Orthorhombic CaMgPd2O6 from first principles

CaMgPd2O6 was modelled from CaPdO3 (Cmcm) by replacing 50% of the Ca by Sr in an ordered pattern, then replacing Sr by Mg.

How was it computed?
The geometry is from HSE06 (our DFT code, 420 eV cutoff) under symmetry constraints. Values from r2SCAN (our DFT code) and the machine-learned potential SevenNet-l3i5+D3(BJ) follow a separate relaxation.

Computing times, on virtual CPUs of a shared AMD EPYC server
Method | k-points | One run
HSE06 (our DFT code) | 8×8×3 | 2 min on 2 CPUs
r2SCAN (our DFT code) | 8×8×3 | 56 s on 1 CPU
r2SCAN+D3(BJ) (our DFT code) | 8×8×3 | 31 s on 1 CPU
mBEEF (VASP) | 8×8×3 | not given
SevenNet-l3i5+D3(BJ) | n/a | under 1 s on 1 CPU
PBEsol+DMFT (w2dynamics) | 12×12×6 | not given
One run is the wall time to compute the 10-atom cell from scratch, at fixed geometry with those k-points, plus any analysis of its bands, orbitals and charges, which differs between methods. DMFT's k-points and times are for primitive cells, which can have fewer atoms, and one run covers its bands and all the iterations of its loop.

Where are the atoms?
data_CaMgPd2O6
_symmetry_space_group_name_H-M 'Amm2'
_symmetry_Int_Tables_number 38
_cell_length_a 7.196
_cell_length_b 3.023
_cell_length_c 9.65
_cell_angle_alpha 90
_cell_angle_beta 90
_cell_angle_gamma 90
loop_
_atom_site_label
_atom_site_fract_x
_atom_site_fract_y
_atom_site_fract_z
O1 0.5 0 0.9094
O2 0 0 0.0771
O3 0.2094 0 0.368
O4 0.3067 0 0.6315
Mg1 0.5 0 0.2683
Ca1 0 0 0.7482
Pd1 0.2549 0 0.9991

Ca has 8 O at 2.24 to 2.48 Å; Mg has 8 O at 2.03 to 2.44 Å; Pd has 6 O at 1.96 to 2.01 Å.

What does the calculation predict?
Property | HSE06 | r2SCAN | SevenNet-l3i5+D3(BJ)
Band gap (eV) | 2.72 | 1.26 | n/a
Formation energy (eV/atom) | −1.337 | −1.541 | −1.374
Volume per atom (Å³) | 10.50 | 10.59 | 10.86

In HSE06 the gap is indirect. Dynamical mean-field theory (PBEsol+DMFT in w2dynamics; U = 5.2 eV and J = 0.7 eV on Pd d; a static U of 8 eV on O p) describes the paramagnet at 600 K. Such results depend on U and J, and a gap is typically 0.6 eV off. The paramagnet is an insulator, whose states are 42% Pd d just below the gap and 57% just above. It has a gap of about 2.1 eV and no large unscreened d moment.

What is known of its stability?
At 0 K, HSE06 finds no imaginary vibration at the zone centre, though SevenNet-l3i5+D3(BJ) finds it unstable against strain.